Relaxed structures: InGaSb2

In InGaSb2, every Sb atom was replaced by P, As or Bi. Each began in the structure of InGaSb2, and the atoms and the lattice relaxed within its symmetry.

InGaSb2 (P4/mmm), unstable to distortion according to a learned potential, relaxed in PBE (Quantum ESPRESSO):
{"group": "P4/mmm", "cell": {"a": 3.85, "c": 7.047}, "sites": [["Ga", "1a", 0, 0, 0], ["In", "1b", 0, 0, 0.5], ["Sb", "2h", 0.5, 0.5, 0.2163]]}

InGaSb2 (P4/mmm), unstable to distortion according to a learned potential, relaxed in PW91 (VASP):
{"group": "P4/mmm", "cell": {"a": 3.855, "c": 7.054}, "sites": [["Ga", "1a", 0, 0, 0], ["In", "1b", 0, 0, 0.5], ["Sb", "2h", 0.5, 0.5, 0.2157]]}

InGaP2 (P4/mmm), unstable to distortion according to a learned potential, relaxed in r2SCAN (VASP):
{"group": "P4/mmm", "cell": {"a": 3.497, "c": 6.667}, "sites": [["Ga", "1a", 0, 0, 0], ["In", "1b", 0, 0, 0.5], ["P", "2h", 0.5, 0.5, 0.164]]}

InGaP2 (P4/mmm), unstable to distortion according to a learned potential, relaxed in PBE (Quantum ESPRESSO):
{"group": "P4/mmm", "cell": {"a": 3.52, "c": 6.671}, "sites": [["Ga", "1a", 0, 0, 0], ["In", "1b", 0, 0, 0.5], ["P", "2h", 0.5, 0.5, 0.1666]]}

InGaP2 (P4/mmm), unstable to distortion according to a learned potential, relaxed in PW91 (VASP):
{"group": "P4/mmm", "cell": {"a": 3.528, "c": 6.678}, "sites": [["Ga", "1a", 0, 0, 0], ["In", "1b", 0, 0, 0.5], ["P", "2h", 0.5, 0.5, 0.1661]]}

InGaAs2 (P4/mmm), unstable to distortion according to a learned potential, relaxed in r2SCAN (VASP):
{"group": "P4/mmm", "cell": {"a": 3.592, "c": 6.798}, "sites": [["As", "2h", 0.5, 0.5, 0.1841], ["Ga", "1a", 0, 0, 0], ["In", "1b", 0, 0, 0.5]]}

InGaAs2 (P4/mmm), unstable to distortion according to a learned potential, relaxed in PBE (Quantum ESPRESSO):
{"group": "P4/mmm", "cell": {"a": 3.632, "c": 6.798}, "sites": [["As", "2h", 0.5, 0.5, 0.1867], ["Ga", "1a", 0, 0, 0], ["In", "1b", 0, 0, 0.5]]}

InGaAs2 (P4/mmm), unstable to distortion according to a learned potential, relaxed in PW91 (VASP):
{"group": "P4/mmm", "cell": {"a": 3.644, "c": 6.815}, "sites": [["As", "2h", 0.5, 0.5, 0.1857], ["Ga", "1a", 0, 0, 0], ["In", "1b", 0, 0, 0.5]]}

InGaBi2 (P4/mmm), unstable to distortion according to a learned potential, relaxed in PBE (Quantum ESPRESSO):
{"group": "P4/mmm", "cell": {"a": 3.971, "c": 7.128}, "sites": [["Bi", "2h", 0.5, 0.5, 0.2318], ["Ga", "1a", 0, 0, 0], ["In", "1b", 0, 0, 0.5]]}

InGaBi2 (P4/mmm), unstable to distortion according to a learned potential, relaxed in PW91 (VASP):
{"group": "P4/mmm", "cell": {"a": 3.973, "c": 7.129}, "sites": [["Bi", "2h", 0.5, 0.5, 0.2318], ["Ga", "1a", 0, 0, 0], ["In", "1b", 0, 0, 0.5]]}

InGaAs2 (P4/mmm), held on the lattice of InGaSb2, relaxed in r2SCAN (VASP):
{"group": "P4/mmm", "cell": {"a": 3.824, "c": 7.023}, "sites": [["As", "2h", 0.5, 0.5, 0.173], ["Ga", "1a", 0, 0, 0], ["In", "1b", 0, 0, 0.5]]}

InGaAs2 (P4/mmm), held on the lattice of InGaSb2, relaxed in PBE (Quantum ESPRESSO):
{"group": "P4/mmm", "cell": {"a": 3.849, "c": 7.049}, "sites": [["As", "2h", 0.5, 0.5, 0.1752], ["Ga", "1a", 0, 0, 0], ["In", "1b", 0, 0, 0.5]]}

InGaAs2 (P4/mmm), held on the lattice of InGaSb2, relaxed in PW91 (VASP):
{"group": "P4/mmm", "cell": {"a": 3.855, "c": 7.054}, "sites": [["As", "2h", 0.5, 0.5, 0.1753], ["Ga", "1a", 0, 0, 0], ["In", "1b", 0, 0, 0.5]]}
